Relaxed structures: GaAlPSb

In GaAlPSb, one P atom in 8 (site 1 of 2) was replaced by N or Se. All runs used one cell of 32 atoms, in which the atoms and the lattice relaxed.

N substituting for P (site 1 of 2) in GaAlPSb (Pm), 1 in 8, relaxed in r2SCAN:
32
Lattice="5.6927 -8.0995 0.0029 5.6927 8.0995 0.0029 -5.6887 0 8.1571" pbc="T T T"
Ga 11.245 0 0.12
P 4.196 -6.126 0.181
Ga 5.533 -4.076 0.191
P 4.325 -1.994 0.173
P 4.325 1.994 0.173
Ga 5.533 4.076 0.191
P 4.196 6.126 0.181
Ga 5.756 0 0.348
P 7.127 -3.941 1.93
Al 2.7 -2.073 1.889
Al 8.196 -1.686 1.892
P 1.428 0 1.915
N 7.144 0 1.91
Al 8.196 1.686 1.892
Al 2.7 2.073 1.889
P 7.127 3.941 1.93
Ga 6.012 0 3.647
Ga 5.821 -4.067 3.88
Ga 0.132 0 3.903
Ga 5.821 4.067 3.88
Sb 4.193 -6.101 3.963
Sb 4.313 -1.979 3.971
Sb 4.313 1.979 3.971
Sb 4.193 6.101 3.963
Sb 7.1 0 6.112
Sb 1.413 -4.06 6.198
Sb 1.414 0 6.227
Sb 1.413 4.06 6.198
Al -2.639 -1.995 6.332
Al 3.042 -2.01 6.304
Al -2.639 1.995 6.332
Al 3.042 2.01 6.304

N substituting for P (site 1 of 2) in GaAlPSb (Pm), 1 in 8, relaxed in PBEsol:
32
Lattice="5.6772 -8.0652 0.0029 5.6772 8.0652 0.0029 -5.6732 0 8.1336" pbc="T T T"
Ga 11.213 0 0.12
P 4.187 -6.099 0.192
Ga 5.513 -4.06 0.192
P 4.322 -1.982 0.18
P 4.322 1.982 0.18
Ga 5.513 4.06 0.192
P 4.187 6.099 0.192
Ga 5.741 0 0.353
P 7.113 -3.919 1.918
Al 2.687 -2.067 1.882
Al 8.165 -1.677 1.883
P 1.426 0 1.902
N 7.118 0 1.899
Al 8.165 1.677 1.883
Al 2.687 2.067 1.882
P 7.113 3.919 1.918
Ga 6.007 0 3.628
Sb 4.174 -6.073 3.947
Ga 0.135 -4.016 3.862
Ga 0.134 0 3.884
Ga 0.135 4.016 3.862
Sb 4.174 6.073 3.947
Sb 4.301 -1.966 3.96
Sb 4.301 1.966 3.96
Sb 7.071 0 6.089
Sb 1.405 -4.044 6.181
Sb 1.399 0 6.208
Sb 1.405 4.044 6.181
Al -2.622 -1.983 6.321
Al 3.041 -2 6.291
Al -2.622 1.983 6.321
Al 3.041 2 6.291

Se substituting for P (site 1 of 2) in GaAlPSb (Pm), 1 in 8, relaxed in r2SCAN:
32
Lattice="5.7366 -8.3497 0.0002 5.7366 8.3497 0.0002 -5.7364 0 8.2487" pbc="T T T"
P 4.325 -6.265 0.112
P 4.311 -2.111 0.124
P 4.311 2.111 0.124
P 4.325 6.265 0.112
Ga 5.579 -4.185 0.153
Ga 11.312 0 0.169
Ga 5.579 4.185 0.153
P 7.172 -4.207 1.943
Al 8.519 -2.219 1.897
Al 2.707 -2.072 1.886
P 1.445 0 1.943
Se 7.189 0 1.945
Al 2.707 2.072 1.886
Al 8.519 2.219 1.897
P 7.172 4.207 1.943
Ga 0.158 -4.166 3.944
Ga 0.149 0 3.926
Ga 0.158 4.166 3.944
Sb 4.285 -2.121 4.037
Sb 4.285 2.121 4.037
Sb 4.308 -6.264 4.057
Ga 5.787 0 4.085
Sb 4.308 6.264 4.057
Sb 1.456 0 6.237
Sb 1.428 -4.172 6.269
Sb -4.28 0 6.305
Sb 1.428 4.172 6.269
Al -2.713 -2.105 6.387
Al 3.026 -2.099 6.386
Al -2.713 2.105 6.387
Al 3.026 2.099 6.386
Ga -0.27 0 8.238

Se substituting for P (site 1 of 2) in GaAlPSb (Pm), 1 in 8, relaxed in PBEsol:
32
Lattice="5.7123 -8.331 -0.0006 5.7123 8.331 -0.0006 -5.7133 0 8.2192" pbc="T T T"
P 4.315 -6.254 0.116
P 4.303 -2.107 0.132
P 4.303 2.107 0.132
P 4.315 6.254 0.116
Ga 5.55 -4.178 0.156
Ga 11.263 0 0.166
Ga 5.55 4.178 0.156
P 7.141 -4.201 1.931
Al 8.473 -2.214 1.886
Al 2.688 -2.067 1.874
P 1.439 0 1.931
Se 7.157 0 1.931
Al 2.688 2.067 1.874
Al 8.473 2.214 1.886
P 7.141 4.201 1.931
Ga 0.159 -4.155 3.927
Ga 0.149 0 3.908
Ga 0.159 4.155 3.927
Sb 4.286 -6.251 4.041
Sb 4.263 -2.119 4.018
Sb 4.263 2.119 4.018
Sb 4.286 6.251 4.041
Ga 5.763 0 4.062
Sb 1.416 -4.163 6.249
Sb 1.45 0 6.213
Sb 1.416 4.163 6.249
Sb -4.262 0 6.284
Al -2.697 -2.101 6.371
Al 3.017 -2.095 6.365
Al -2.697 2.101 6.371
Al 3.017 2.095 6.365
Ga -0.267 0 8.211
